Nb5Pb3 (Cmmm)

Nb5Pb3 was modelled from Ti5In3 (Cmmm) by replacing Ti by Nb, then replacing In by Pb.

Our DFT code relaxed the cell in r2SCAN, with our DFT code's soft PAW datasets, plane waves to 500 eV, Gaussian smearing of 0.1 eV. A copy was also relaxed with the hybrid HSE06 (our DFT code), PBEsol (our DFT code) and the machine-learned potential PET-MAD-S 1.6.

Computing times, on virtual CPUs of a shared Intel Xeon server
Method | k-points | One run
r2SCAN (our DFT code) | 6×6×10 | 86 s on 1 CPU
PBEsol (our DFT code) | 6×6×10 | 51 s on 1 CPU
rSCAN (VASP) | 6×6×10 | not given
HISS (our DFT code) | 5×5×8 | 61 s on 6 CPUs
HSE06 (our DFT code) | 5×5×8 | 66 s on 6 CPUs
PET-MAD-S 1.6 | n/a | under 1 s on 1 CPU
One run is the wall time to compute the 8-atom cell from scratch, at fixed geometry with those k-points, plus any analysis of its bands, orbitals and charges, which differs between methods.

HSE06 tends to make a metal's bands too wide and its moments too large, so a GGA is often nearer to measurement. The density of states is a broadened average over interpolated bands, and can be 20% or more from the value at the Fermi level itself.

The crystal is orthorhombic (Cmmm). Its primitive cell in POSCAR format:
Nb5Pb3
1.0
4.783 -4.4907 0
4.783 4.4907 0
0 0 3.7842
Nb Pb
5 3
Direct
0 0 0
0 0.5 0
0.5 0 0
0.7501 0.2499 0.5
0.2499 0.7501 0.5
0.5 0.5 0
0.2294 0.2294 0.5
0.7706 0.7706 0.5

At 0 K, r2SCAN finds no imaginary vibration at the zone centre, though PET-MAD-S 1.6 finds it unstable, with imaginary vibration in a supercell of 64 atoms (down to 42i cm⁻¹). In r2SCAN it is unstable against its elements.

Property | r2SCAN | HSE06 | PBEsol | PET-MAD-S 1.6
Formation energy (eV/atom) | 0.214 | 0.193 | 0.249 | 0.229
Volume per atom (Å³) | 20.32 | 20.00 | 19.82 | 20.42
Bulk modulus (GPa) | n/a | n/a | 142 | 131
Density of states at E_F (states/eV per atom) | 0.65 | 0.55 | 0.72 | n/a
Shear modulus (GPa) | n/a | n/a | 33 | 30
Debye temperature from elasticity (K) | n/a | n/a | 213 | 203
Highest phonon at Γ (cm⁻¹) | 222 | 229 | 221 | 227

It has no band gap in r2SCAN, and the states at the Fermi level are mainly Nb d. It has none in HISS or HSE06 either.